Relaxed structures from a DFT study of Rh on Ga's site in GaAs (F-43m)

They can include metastable forms and reference structures, such as a clean host or a free molecule. Learned potentials proposed many of the starting structures, and made any amorphous part.

A periodic cell (As27Ga26Rh), relaxed in r2SCAN:
54
Lattice="-8.502 0 8.502 0 8.502 8.502 -8.502 8.502 0" pbc="T T T"
Ga -2.822 0.063 2.82
Ga -2.808 5.596 2.813
Ga -8.497 5.735 2.815
Ga -8.462 11.284 2.847
Ga -5.569 8.457 2.935
As -4.25 4.225 4.252
As -7.058 7.064 4.292
As -9.904 9.916 4.283
Ga -2.916 8.469 5.584
Ga -5.684 0.064 5.678
Ga -5.689 5.596 5.694
Ga -11.339 5.68 5.666
Ga -8.488 8.487 5.688
Ga -11.323 11.351 5.682
As -7.105 4.164 7.101
As -9.904 7.064 7.1
As -4.286 7.069 7.06
As -12.723 9.916 7.1
As -7.088 9.932 7.091
As -9.914 12.781 7.088
Rh -8.495 0.214 8.509
Ga -8.502 5.615 8.501
Ga -14.193 5.736 8.514
Ga -2.81 5.736 8.485
Ga -11.317 8.487 8.516
Ga -5.686 8.488 8.49
Ga -14.167 11.279 8.537
Ga -2.842 11.287 8.455
Ga -8.5 11.362 8.504
As -9.825 15.715 9.832
As -9.899 4.164 9.902
As -12.712 7.065 9.947
As -7.1 7.065 9.904
As -9.914 9.932 9.915
As -4.278 9.92 9.901
As -12.742 12.775 9.917
As -7.087 12.786 9.919
As -15.496 9.743 10.022
Ga -5.667 5.679 11.335
Ga -8.514 8.489 11.316
Ga -11.33 11.355 11.327
Ga -5.682 11.351 11.32
As -9.943 7.069 12.717
As -7.102 9.922 12.723
As -9.925 12.783 12.734
As -12.748 9.962 12.758
As -15.583 12.778 12.768
As -12.754 15.605 12.752
Ga -8.513 5.735 14.191
Ga -8.553 11.292 14.151
Ga -14.176 11.355 14.179
As -9.999 9.769 15.494
As -12.768 12.781 15.586
As -15.676 15.715 15.679

A periodic cell (As27Ga26Rh, atomic moments summing to 1.4 μB), relaxed in r2SCAN:
54
Lattice="-8.502 0 8.502 0 8.502 8.502 -8.502 8.502 0" pbc="T T T"
Ga -5.667 5.658 0.018
Ga -2.803 0.026 2.805
Ga -5.661 2.826 2.841
Ga -8.486 5.656 2.841
As -7.079 7.09 4.246
As -9.905 9.922 4.248
As -4.252 4.251 4.25
Ga -5.701 0.025 5.696
Ga -8.51 2.845 5.68
Ga -2.846 2.825 5.658
Ga -11.334 5.678 5.671
Ga -5.665 5.678 5.663
Ga -0.02 5.657 5.659
Ga -8.495 8.5 5.666
As -7.084 4.262 7.084
As -9.917 7.093 7.087
As -4.244 7.09 7.078
As -12.759 9.92 7.098
As -7.08 9.921 7.083
As -9.926 12.73 7.076
Ga -11.321 2.841 8.495
Ga -5.679 2.848 8.507
Ga -8.502 5.675 8.502
Ga -2.835 5.66 8.479
Ga -11.34 8.5 8.508
Ga -5.665 8.5 8.495
Ga -8.503 11.33 8.501
Rh -8.493 16.974 8.509
As -9.919 4.262 9.921
As -12.761 7.09 9.925
As -7.085 7.093 9.918
As -15.616 9.896 9.898
As -9.923 9.921 9.922
As -4.245 9.92 9.906
As -7.079 12.731 9.926
As -12.755 12.758 9.928
As -9.867 15.558 9.873
Ga -8.495 2.852 11.329
Ga -11.342 5.678 11.337
Ga -5.667 5.681 11.334
Ga -14.177 8.533 11.331
Ga -8.509 8.5 11.337
Ga -11.338 11.339 11.342
As -9.926 7.089 12.757
As -12.75 9.928 12.756
As -7.099 9.922 12.756
As -15.574 12.758 12.751
As -9.926 12.756 12.76
As -12.751 15.601 12.755
Ga -11.324 8.533 14.179
Ga -14.163 11.339 14.168
As -9.88 9.886 15.62
As -12.745 12.755 15.582
As -15.639 15.556 15.632

A periodic cell (As27Ga26Rh, charge +2), relaxed in r2SCAN:
54
Lattice="-8.502 0 8.502 0 8.502 8.502 -8.502 8.502 0" pbc="T T T"
Ga -5.643 5.662 0.043
Ga -2.834 2.843 0.066
Ga -0.062 2.847 2.837
Ga -5.668 2.859 2.834
Ga -2.85 5.68 2.848
Ga -5.667 8.489 2.836
Ga -2.865 0.063 2.866
Ga -8.465 5.661 2.86
As -4.249 4.252 4.251
As -7.086 7.097 4.264
As -9.919 9.918 4.275
Ga -5.636 0.063 5.634
Ga -0.042 5.666 5.641
Ga -8.44 2.84 5.668
Ga -2.834 2.86 5.669
Ga -11.318 5.666 5.685
Ga -5.653 5.679 5.651
Ga -8.501 8.504 5.684
Ga -2.834 8.491 5.668
Ga -5.679 11.328 5.679
As -7.082 4.279 7.081
As -9.914 7.087 7.089
As -4.266 7.1 7.085
As -12.729 9.917 7.084
As -7.089 9.921 7.091
As -9.911 12.752 7.092
Ga -5.665 2.848 8.434
Ga -8.502 5.684 8.502
Ga -2.86 5.665 8.455
Ga -11.319 8.503 8.502
Ga -5.684 8.505 8.502
Ga -8.502 11.332 8.503
Rh -8.496 16.914 8.509
As -15.657 9.871 9.846
As -9.921 4.279 9.925
As -12.739 7.099 9.919
As -7.089 7.088 9.914
As -9.915 9.921 9.915
As -4.273 9.917 9.922
As -12.764 12.735 9.931
As -7.091 12.751 9.914
As -9.926 15.605 9.925
Ga -5.686 5.67 11.318
Ga -8.503 8.504 11.318
Ga -11.325 11.328 11.327
As -9.919 7.1 12.74
As -7.083 9.917 12.729
As -15.575 12.735 12.743
As -12.752 9.943 12.754
As -9.928 12.731 12.768
As -12.751 15.549 12.754
As -12.738 12.731 15.577
As -15.58 15.606 15.581
As -9.839 9.861 15.668

A periodic cell (As27Ga26Rh, charge -2), relaxed in r2SCAN:
54
Lattice="-8.502 0 8.502 0 8.502 8.502 -8.502 8.502 0" pbc="T T T"
As -4.251 4.243 4.25
As -7.077 7.074 4.232
As -9.894 9.928 4.229
Ga -8.492 8.494 5.649
Ga -5.67 5.674 5.679
Ga -11.354 11.299 5.66
Ga -8.493 14.155 5.683
As -7.088 4.241 7.09
As -9.922 7.095 7.087
As -4.215 7.079 7.079
As -12.791 9.92 7.111
As -7.07 9.915 7.075
As -9.934 12.719 7.068
Rh -8.492 0.053 8.509
Ga -8.502 5.666 8.503
Ga -11.364 8.494 8.513
Ga -5.641 8.495 8.49
Ga -8.503 11.326 8.501
Ga -11.292 14.17 8.52
Ga -5.713 14.17 8.479
Ga -14.198 11.343 8.578
As -9.758 15.57 9.793
As -9.914 4.241 9.916
As -12.792 7.08 9.923
As -7.08 7.096 9.919
As -15.615 9.888 9.92
As -9.933 9.915 9.929
As -4.213 9.92 9.896
As -7.073 12.721 9.932
As -12.747 12.78 9.932
Ga -11.235 16.987 11.249
Ga -11.338 5.675 11.32
Ga -14.195 8.565 11.324
Ga -5.654 11.303 11.339
Ga -16.932 11.355 11.325
Ga -8.516 14.157 11.317
Ga -8.513 8.495 11.354
Ga -11.357 11.344 11.358
Ga -14.149 14.193 11.351
As -9.929 7.074 12.77
As -12.75 9.908 12.756
As -7.109 9.928 12.775
As -15.563 12.78 12.756
As -9.935 12.775 12.755
As -12.75 15.653 12.755
Ga -11.307 8.567 14.185
Ga -14.144 11.345 14.153
Ga -8.575 11.347 14.188
Ga -11.354 14.187 14.156
Ga -14.271 16.987 14.256
As -9.881 9.877 15.6
As -12.752 12.776 15.581
As -15.749 15.567 15.708
Ga -11.302 11.336 16.928

A periodic cell (As27Ga26Rh, charge -2, atomic moments summing to 1.4 μB), relaxed in r2SCAN:
54
Lattice="-8.502 0 8.502 0 8.502 8.502 -8.502 8.502 0" pbc="T T T"
As -4.25 4.24 4.251
As -7.075 7.069 4.258
As -9.919 9.918 4.257
Ga -5.687 5.638 5.69
Ga -8.497 8.493 5.666
Ga -11.321 11.345 5.685
As -7.091 4.183 7.092
As -9.912 7.066 7.092
As -4.252 7.07 7.079
As -12.749 9.917 7.087
As -7.083 9.924 7.086
As -9.913 12.789 7.089
Rh -8.505 0.189 8.501
Ga -8.502 5.616 8.501
Ga -11.338 8.493 8.507
Ga -5.665 8.493 8.497
Ga -8.501 11.361 8.503
Ga -14.174 11.287 8.564
Ga -11.293 14.227 8.551
As -9.834 15.698 9.844
As -9.91 4.183 9.914
As -12.748 7.07 9.928
As -7.092 7.067 9.912
As -9.918 9.925 9.92
As -4.253 9.917 9.918
As -12.745 12.766 9.915
As -7.089 12.792 9.917
As -15.539 9.836 9.972
Ga -11.315 5.638 11.315
Ga -8.507 8.493 11.338
Ga -16.941 11.287 11.337
Ga -11.345 11.348 11.347
Ga -5.684 11.345 11.318
Ga -14.164 14.159 11.341
Ga -8.554 14.227 11.301
Ga -11.311 16.98 11.313
Ga -14.137 8.51 11.37
As -7.085 9.918 12.748
As -9.915 12.767 12.744
As -9.925 7.069 12.75
As -12.75 9.922 12.755
As -15.589 12.766 12.762
As -12.753 15.59 12.753
Ga -11.364 8.511 14.14
Ga -14.158 11.348 14.162
Ga -8.566 11.291 14.165
Ga -16.952 14.227 14.21
Ga -11.343 14.156 14.163
Ga -14.195 16.981 14.193
As -9.968 9.854 15.531
As -12.761 12.767 15.593
As -15.665 15.7 15.67
Ga -11.335 11.291 16.939
Ga -14.209 14.227 16.954

A periodic cell (As27Ga26Rh, charge -4), relaxed in r2SCAN:
54
Lattice="-8.502 0 8.502 0 8.502 8.502 -8.502 8.502 0" pbc="T T T"
Rh -0.016 0.013 0.012
As -4.248 4.268 4.248
As -7.088 7.088 4.221
As -9.934 9.919 4.245
Ga -5.685 5.687 5.685
Ga -8.5 8.497 5.65
Ga -11.31 11.364 5.692
As -7.079 4.196 7.078
As -9.917 7.064 7.085
As -4.218 7.086 7.093
As -12.762 9.926 7.069
As -7.082 9.93 7.084
As -9.911 12.828 7.096
Ga -8.5 5.612 8.499
Ga -11.354 8.5 8.499
Ga -5.648 8.5 8.501
Ga -8.501 11.383 8.501
Ga -14.197 11.273 8.588
Ga -11.286 14.229 8.611
As -9.916 4.196 9.924
As -12.779 7.087 9.91
As -7.086 7.067 9.915
As -15.657 9.83 9.851
As -9.92 9.931 9.919
As -4.234 9.918 9.932
As -12.764 12.75 9.907
As -7.091 12.829 9.908
As -9.875 15.716 9.889
Ga -11.314 5.688 11.314
Ga -14.207 8.589 11.292
Ga -16.917 11.266 11.314
Ga -5.687 11.363 11.302
Ga -14.178 14.117 11.336
Ga -8.603 14.231 11.289
Ga -8.502 8.501 11.351
Ga -11.364 11.35 11.365
Ga -11.345 16.926 11.352
As -15.602 12.749 12.748
As -9.908 7.087 12.781
As -12.751 9.896 12.753
As -7.066 9.925 12.756
As -9.902 12.745 12.759
As -12.764 15.518 12.757
Ga -14.139 11.35 14.142
Ga -11.294 8.589 14.209
Ga -8.588 11.27 14.19
Ga -11.336 14.112 14.17
Ga -16.898 14.234 14.226
Ga -14.172 16.933 14.169
As -12.743 12.744 15.607
As -15.642 15.732 15.644
As -9.845 9.832 15.653
Ga -11.299 11.271 16.918
Ga -14.221 14.235 16.894

A periodic cell (As27Ga26Rh, charge -3, atomic moments summing to 0.7 μB), relaxed in r2SCAN:
54
Lattice="-8.502 0 8.502 0 8.502 8.502 -8.502 8.502 0" pbc="T T T"
As -4.25 4.248 4.249
As -7.085 7.075 4.223
As -9.91 9.923 4.233
Ga -8.494 8.494 5.647
Ga -5.677 5.678 5.678
Ga -11.333 11.324 5.676
As -7.081 4.222 7.085
As -9.919 7.078 7.082
As -4.218 7.075 7.086
As -12.778 9.916 7.089
As -7.072 9.918 7.076
As -9.918 12.763 7.078
Rh -8.479 0.076 8.49
Ga -8.499 5.643 8.5
Ga -11.358 8.494 8.505
Ga -5.642 8.495 8.494
Ga -8.5 11.346 8.499
Ga -14.193 11.312 8.578
Ga -11.281 14.196 8.564
As -9.802 15.651 9.817
As -9.913 4.22 9.917
As -12.782 7.074 9.913
As -7.078 7.079 9.92
As -15.613 9.873 9.901
As -9.926 9.918 9.924
As -4.222 9.919 9.912
As -12.748 12.763 9.917
As -7.079 12.766 9.916
Ga -11.325 5.676 11.318
Ga -14.195 8.562 11.311
Ga -16.924 11.315 11.318
Ga -5.672 11.325 11.323
Ga -14.152 14.156 11.345
Ga -8.563 14.192 11.29
Ga -11.274 16.951 11.282
Ga -8.506 8.495 11.352
Ga -11.358 11.342 11.361
As -15.575 12.759 12.749
As -12.745 15.601 12.748
As -9.913 7.072 12.775
As -12.748 9.894 12.753
As -7.085 9.917 12.768
As -9.914 12.756 12.752
Ga -14.137 11.341 14.145
Ga -11.303 8.564 14.192
Ga -8.572 11.31 14.189
Ga -11.344 14.149 14.155
Ga -16.94 14.184 14.202
Ga -14.221 16.945 14.214
As -9.878 9.866 15.609
As -12.742 12.755 15.588
As -15.681 15.626 15.672
Ga -11.301 11.305 16.921
Ga -14.208 14.188 16.935

A periodic cell (As27Ga26Rh, charge -1, atomic moments summing to 0.7 μB), relaxed in r2SCAN:
54
Lattice="-8.502 0 8.502 0 8.502 8.502 -8.502 8.502 0" pbc="T T T"
Ga -2.776 0.022 2.784
Ga -2.822 5.638 2.816
Ga -8.504 5.689 2.82
As -4.25 4.235 4.252
As -7.065 7.069 4.261
As -9.898 9.922 4.256
Ga -5.727 0.022 5.717
Ga -5.678 5.638 5.688
Ga -11.346 5.683 5.661
Ga -8.488 8.491 5.668
Ga -11.341 11.323 5.67
As -7.097 4.206 7.095
As -9.914 7.083 7.092
As -4.246 7.073 7.07
As -12.759 9.918 7.106
As -7.077 9.921 7.085
As -9.923 12.744 7.077
Rh -8.508 0.13 8.501
Ga -8.502 5.646 8.502
Ga -11.345 8.489 8.515
Ga -5.658 8.49 8.491
Ga -8.5 11.34 8.504
Ga -11.3 14.2 8.504
Ga -5.7 14.198 8.498
Ga -14.184 11.314 8.557
As -9.794 15.632 9.824
As -9.906 4.207 9.908
As -12.755 7.072 9.937
As -7.088 7.083 9.913
As -9.924 9.921 9.921
As -4.242 9.919 9.898
As -7.077 12.747 9.929
As -12.744 12.777 9.925
As -15.555 9.824 9.97
Ga -5.657 5.685 11.343
Ga -8.514 8.492 11.337
Ga -16.95 11.32 11.335
Ga -11.343 11.347 11.342
Ga -5.663 11.322 11.333
Ga -14.137 8.514 11.378
As -9.935 7.072 12.745
As -7.105 9.924 12.749
As -9.931 12.779 12.744
As -12.75 9.933 12.755
As -15.574 12.777 12.762
As -12.752 15.628 12.754
Ga -11.364 8.518 14.133
Ga -8.502 5.692 14.189
Ga -14.16 11.347 14.166
Ga -8.561 11.325 14.165
As -9.955 9.849 15.532
As -12.762 12.78 15.582
As -15.703 15.634 15.694
Ga -11.327 11.319 16.943

A periodic cell (As27Ga26Rh, charge -1, atomic moments summing to 2.2 μB), relaxed in r2SCAN:
54
Lattice="-8.502 0 8.502 0 8.502 8.502 -8.502 8.502 0" pbc="T T T"
Ga -5.674 2.849 2.829
As -7.085 7.093 4.243
As -4.251 4.263 4.251
As -9.923 9.924 4.25
Ga -2.83 2.849 5.67
Ga -5.673 5.682 5.668
Ga -8.502 8.505 5.662
As -7.082 4.249 7.082
As -9.918 7.086 7.086
As -4.246 7.091 7.085
As -12.752 9.924 7.08
As -7.085 9.924 7.086
As -9.917 12.771 7.086
Ga -8.502 5.662 8.502
Ga -11.341 8.506 8.501
Ga -5.663 8.505 8.502
Ga -14.185 11.322 8.515
Ga -8.502 11.35 8.502
Ga -11.335 14.182 8.521
Rh -8.497 16.959 8.506
As -9.92 4.249 9.923
As -12.758 7.092 9.919
As -7.085 7.086 9.92
As -15.619 9.891 9.885
As -9.917 9.924 9.919
As -4.251 9.924 9.925
As -12.761 12.744 9.918
As -7.087 12.772 9.918
As -9.918 15.596 9.918
Ga -11.334 5.682 11.333
Ga -14.184 8.538 11.321
Ga -8.502 8.505 11.342
Ga -16.988 11.321 11.32
Ga -11.341 11.34 11.345
Ga -14.173 14.16 11.334
Ga -8.525 14.182 11.334
Ga -11.337 16.995 11.336
As -15.587 12.744 12.746
As -9.918 7.091 12.761
As -12.751 9.919 12.755
As -7.079 9.924 12.755
As -9.915 12.743 12.764
As -12.752 15.572 12.754
Ga -11.319 8.537 14.188
Ga -14.162 11.339 14.164
Ga -8.519 11.318 14.188
Ga -16.983 14.182 14.172
Ga -11.333 14.158 14.173
Ga -14.169 16.995 14.169
As -9.879 9.885 15.628
As -12.742 12.742 15.591
As -15.586 15.596 15.588
Ga -11.318 11.318 16.99
Ga -14.171 14.181 16.983

A periodic cell (As27Ga26Rh, charge +1, atomic moments summing to 0.7 μB), relaxed in r2SCAN:
54
Lattice="-8.502 0 8.502 0 8.502 8.502 -8.502 8.502 0" pbc="T T T"
Ga -5.656 5.688 0.031
Ga -2.848 0.059 2.848
Ga -0.021 2.819 2.835
Ga -5.672 2.855 2.83
Ga -2.83 5.652 2.833
Ga -8.476 5.686 2.85
Ga -5.632 8.487 2.871
As -4.25 4.248 4.252
As -7.074 7.089 4.274
As -9.915 9.919 4.276
Ga -2.865 8.498 5.636
Ga -5.656 0.06 5.652
Ga -2.83 2.858 5.671
Ga -11.327 5.666 5.678
Ga -5.67 5.652 5.671
Ga -8.497 8.499 5.685
Ga -5.673 11.339 5.675
As -7.094 4.233 7.088
As -9.913 7.079 7.091
As -4.271 7.092 7.074
As -12.728 9.918 7.088
As -7.087 9.928 7.09
As -9.913 12.766 7.09
Ga -5.67 2.818 8.476
Ga -8.502 5.66 8.501
Ga -2.841 5.695 8.469
Rh -17 8.508 8.507
Ga -11.319 8.499 8.507
Ga -5.683 8.5 8.498
Ga -8.5 11.347 8.504
Ga -2.834 11.321 8.514
As -9.913 4.233 9.912
As -12.729 7.089 9.931
As -7.091 7.079 9.912
As -15.585 9.817 9.924
As -9.914 9.928 9.916
As -4.271 9.92 9.914
As -12.755 12.749 9.923
As -7.087 12.766 9.919
As -9.885 15.631 9.902
Ga -5.678 5.669 11.325
Ga -8.505 8.5 11.32
Ga -11.329 11.338 11.33
As -9.929 7.093 12.733
As -7.091 9.921 12.732
As -12.753 9.946 12.753
As -15.581 12.75 12.753
As -9.925 12.751 12.753
As -12.752 15.57 12.754
Ga -8.531 5.694 14.16
Ga -8.495 11.322 14.166
As -9.916 9.83 15.585
As -12.751 12.751 15.583
As -15.606 15.631 15.62

A periodic cell (As64Ga63Rh), relaxed in r2SCAN:
128
Lattice="-11.336 0 11.336 0 11.336 11.336 -11.336 11.336 0" pbc="T T T"
Ga -2.803 0.038 2.804
Ga -2.813 5.615 2.815
Ga -5.646 8.471 2.837
Ga -11.321 8.57 2.803
Ga -11.301 14.108 2.831
Ga -8.394 11.315 2.946
As -4.248 4.234 4.249
As -7.08 7.071 4.257
As -9.892 9.909 4.283
As -12.743 12.749 4.273
Ga -2.835 8.472 5.648
Ga -5.67 0.023 5.667
Ga -5.668 5.649 5.669
Ga -14.168 8.512 5.664
Ga -8.499 8.47 5.693
Ga -11.323 11.325 5.683
Ga -5.667 11.319 5.67
Ga -14.166 14.171 5.678
Ga -8.493 14.177 5.685
Ga -11.332 17.01 5.678
As -7.088 4.234 7.089
As -9.921 7.055 7.104
As -4.255 7.072 7.082
As -12.747 9.91 7.094
As -7.088 9.907 7.091
As -15.578 12.748 7.096
As -9.915 12.758 7.094
As -12.749 15.591 7.091
Ga -2.937 11.325 8.397
Ga -8.535 0.039 8.531
Ga -8.523 5.615 8.523
Ga -17.01 8.513 8.506
Ga -11.335 8.485 8.511
Ga -5.688 8.473 8.503
Ga -14.162 11.328 8.512
Ga -8.504 11.331 8.505
Ga -16.997 14.17 8.507
Ga -11.331 14.178 8.51
Ga -5.683 14.178 8.494
Ga -14.167 17.009 8.506
As -9.939 4.179 9.936
As -12.749 7.064 9.925
As -7.104 7.057 9.921
As -15.58 9.911 9.927
As -9.922 9.912 9.922
As -4.276 9.916 9.892
As -18.403 12.748 9.931
As -12.75 12.757 9.923
As -7.093 12.758 9.916
As -15.583 15.59 9.924
As -9.918 15.608 9.919
As -12.755 18.438 9.916
Rh -11.336 0.224 11.338
Ga -11.337 5.628 11.336
Ga -14.163 8.485 11.338
Ga -8.511 8.486 11.335
Ga -2.794 8.575 11.315
Ga -11.337 11.333 11.336
Ga -5.681 11.327 11.324
Ga -2.827 14.11 11.295
Ga -14.164 14.177 11.341
Ga -8.509 14.178 11.332
Ga -16.996 17.009 11.34
Ga -11.335 17.026 11.338
Ga -19.876 8.573 11.355
Ga -16.992 11.325 11.351
Ga -19.851 14.103 11.371
As -12.735 4.179 12.736
As -9.925 7.064 12.747
As -7.094 9.911 12.745
As -9.923 12.758 12.75
As -4.267 12.75 12.74
As -7.09 15.592 12.749
As -15.565 18.464 12.739
As -12.64 21.385 12.651
As -15.569 7.056 12.753
As -18.393 9.911 12.782
As -12.751 9.912 12.751
As -15.58 12.758 12.757
As -18.423 15.575 12.761
As -12.755 15.608 12.754
As -9.917 18.44 12.758
As -21.167 12.589 12.851
Ga -11.338 8.486 14.161
Ga -5.665 8.512 14.165
Ga -14.168 11.331 14.168
Ga -8.512 11.329 14.16
Ga -16.99 14.177 14.179
Ga -11.341 14.179 14.163
Ga -5.675 14.171 14.164
Ga -19.834 17.002 14.174
Ga -14.165 17.037 14.164
Ga -8.506 17.009 14.166
As -12.751 7.057 15.569
As -15.582 9.907 15.584
As -9.926 9.912 15.578
As -7.096 12.75 15.575
As -18.369 12.775 15.64
As -12.757 12.759 15.578
As -21.246 15.579 15.589
As -15.581 15.618 15.58
As -9.925 15.593 15.582
As -18.423 18.434 15.585
As -12.744 18.462 15.565
As -15.572 21.269 15.57
Ga -8.507 8.512 17.007
Ga -11.349 11.328 16.99
Ga -14.18 14.178 16.988
Ga -8.508 14.172 16.995
Ga -17.006 17.021 17.003
Ga -11.344 17.013 16.993
As -12.78 9.915 18.394
As -15.639 12.776 18.37
As -9.932 12.752 18.402
As -18.428 15.618 18.429
As -12.764 15.584 18.415
As -15.589 18.435 18.421
As -21.268 18.462 18.443
As -18.44 21.269 18.438
Ga -11.379 14.115 19.837
Ga -19.844 17.037 19.845
Ga -14.177 17.003 19.833
Ga -11.355 8.573 19.874
As -12.839 12.609 21.159
As -15.59 15.581 21.246
As -18.444 18.464 21.268
As -21.363 21.386 21.364
Ga -17.014 17.012 22.667

A periodic cell (As64Ga63Rh, charge -2, atomic moments summing to 1.4 μB), relaxed in r2SCAN:
128
Lattice="-11.336 0 11.336 0 11.336 11.336 -11.336 11.336 0" pbc="T T T"
As -4.249 4.243 4.249
As -9.912 9.913 4.245
As -12.752 12.749 4.243
As -7.086 7.083 4.25
Ga -5.668 -0.001 5.668
Ga -5.668 5.663 5.668
Ga -8.512 8.5 5.67
Ga -11.331 11.331 5.653
Ga -14.157 14.162 5.664
As -7.087 4.243 7.087
As -9.919 7.067 7.089
As -4.25 7.083 7.086
As -12.749 9.916 7.085
As -7.081 9.915 7.082
As -15.585 12.754 7.088
As -9.92 12.753 7.084
As -12.75 15.596 7.084
Ga -8.523 5.632 8.523
Ga -11.338 8.488 8.501
Ga -5.668 8.5 8.513
Ga -14.169 11.33 8.503
Ga -8.498 11.336 8.498
Ga -17.009 14.162 8.516
Ga -11.331 14.179 8.502
Ga -14.155 17.019 8.517
As -9.927 4.194 9.928
As -12.748 7.068 9.924
As -7.09 7.068 9.919
As -15.587 9.916 9.923
As -9.918 9.913 9.918
As -4.243 9.914 9.913
As -18.43 12.749 9.921
As -12.752 12.756 9.92
As -7.084 12.753 9.921
As -15.588 15.596 9.922
As -9.921 15.603 9.921
As -12.752 18.455 9.92
Rh -11.342 0.188 11.33
Ga -11.336 5.622 11.336
Ga -14.171 8.488 11.334
Ga -8.502 8.489 11.338
Ga -17.02 11.332 11.342
Ga -11.336 11.333 11.336
Ga -5.652 11.332 11.331
Ga -14.17 14.178 11.341
Ga -8.501 14.179 11.331
Ga -11.335 17.04 11.337
Ga -19.852 14.121 11.395
Ga -16.996 17.012 11.355
Ga -14.123 19.899 11.381
As -12.743 4.194 12.744
As -9.925 7.069 12.747
As -7.085 9.917 12.748
As -15.578 18.442 12.748
As -12.662 21.363 12.67
As -15.582 7.067 12.753
As -18.428 9.914 12.76
As -12.754 9.913 12.753
As -21.21 12.679 12.801
As -4.24 12.749 12.751
As -15.588 12.753 12.752
As -9.92 12.757 12.752
As -18.415 15.591 12.753
As -12.751 15.603 12.751
As -7.083 15.597 12.75
As -9.92 18.456 12.753
Ga -14.149 5.632 14.149
Ga -11.382 19.896 14.128
Ga -14.133 22.636 14.134
Ga -17.002 8.5 14.159
Ga -11.334 8.489 14.17
Ga -14.174 11.336 14.174
Ga -8.503 11.33 14.169
Ga -19.8 11.358 14.208
Ga -22.614 14.121 14.158
Ga -17.004 14.176 14.178
Ga -11.341 14.179 14.171
Ga -5.663 14.162 14.155
Ga -19.833 16.996 14.174
Ga -14.173 17.023 14.174
Ga -8.517 17.019 14.155
Ga -17 19.837 14.174
As -12.753 7.067 15.582
As -15.59 9.915 15.591
As -9.923 9.916 15.587
As -18.393 12.761 15.615
As -12.752 12.753 15.588
As -7.087 12.755 15.584
As -21.254 15.591 15.593
As -15.582 15.595 15.583
As -9.922 15.597 15.588
As -18.422 18.423 15.586
As -12.75 18.44 15.578
As -15.586 21.263 15.584
Ga -14.159 8.5 17.003
Ga -17.004 11.348 17.004
Ga -11.341 11.332 17.019
Ga -19.83 14.175 17.003
Ga -14.177 14.175 17.006
Ga -8.516 14.162 17.008
Ga -22.652 17.012 17.012
Ga -17.004 17.006 17.004
Ga -11.358 17.013 16.994
Ga -19.835 19.837 17.009
Ga -14.174 19.836 16.998
As -12.759 9.914 18.429
As -9.92 12.75 18.43
As -15.615 12.76 18.393
As -18.425 15.595 18.426
As -12.754 15.593 18.412
As -21.259 18.441 18.431
As -15.586 18.423 18.422
As -18.423 21.263 18.423
Ga -14.207 11.359 19.8
Ga -11.394 14.128 19.845
Ga -17.003 14.175 19.831
Ga -19.834 17.023 19.835
Ga -14.175 16.995 19.832
Ga -17.009 19.836 19.834
Ga -22.626 19.898 19.884
Ga -19.874 22.637 19.874
As -12.805 12.696 21.198
As -15.595 15.593 21.255
As -18.43 18.441 21.259
As -21.34 21.363 21.344
Ga -14.159 14.126 22.612
Ga -19.882 19.897 22.627
Ga -17.013 17.013 22.651
